Hexagonal Sb3Te4 from first principles

This crystal was derived from Nb3Te4 (P63/m) by replacing Nb by Sb.

Method
Structure relaxed by r2SCAN in the program VASP. Relaxed separately: the machine-learned potential MACE-MPA-0 and PBEsol (VASP).

Computing times, on virtual CPUs of a shared server
Method | k-points | One run
r2SCAN (VASP) | 4×4×9 | 2.9 min on 4 CPUs
PBEsol (VASP) | 4×4×9 | 4.2 min on 2 CPUs
rSCAN (VASP) | 4×4×9 | 11 min on 2 CPUs
MACE-MPA-0 | n/a | under 1 s on 1 CPU
One run is the wall time to compute the 14-atom cell from scratch, at fixed geometry with those k-points, plus any analysis of its bands, orbitals and charges, which differs between methods.

A machine-learned potential finds that this structure, once disturbed, distorts and gains at least 89 meV per atom. The density of states is a broadened average over interpolated bands, and can be 20% or more from the value at the Fermi level itself. The orbitals' densities at the program's own Fermi level add up to more than the r2SCAN density of states. Two such values in three are over 10% too low, and some by half.

Structure
The crystal is hexagonal (P63/m). Its primitive cell in POSCAR format:
Sb3Te4
1.0
9.9076 5.7201 0
-9.9076 5.7201 0
0 0 4.2833
Sb Te
6 8
Direct
0.4548 0.1179 0.25
0.3369 0.4548 0.75
0.1179 0.6631 0.75
0.8821 0.3369 0.25
0.6631 0.5452 0.25
0.5452 0.8821 0.75
0.6667 0.3333 0.75
0.3333 0.6667 0.25
0.29 0.2528 0.25
0.0372 0.29 0.75
0.2528 0.9628 0.75
0.7472 0.0372 0.25
0.9628 0.71 0.25
0.71 0.7472 0.75

Properties
Method | Formation energy (eV/atom) | Volume per atom (Å³) | Density of states within 0.4 eV of E_F (states/eV per atom)
r2SCAN | 0.059 | 34.68 | 0.42
MACE-MPA-0 | −0.040 | 34.66 | n/a
PBEsol | 0.045 | 31.81 | 0.46

It has no band gap in r2SCAN, and the states at the Fermi level are mainly Sb p and Te p.

Stability
At 0 K, MACE-MPA-0 finds it unstable, with imaginary vibration at the zone centre (down to 32i cm⁻¹). In r2SCAN it is unstable against its elements.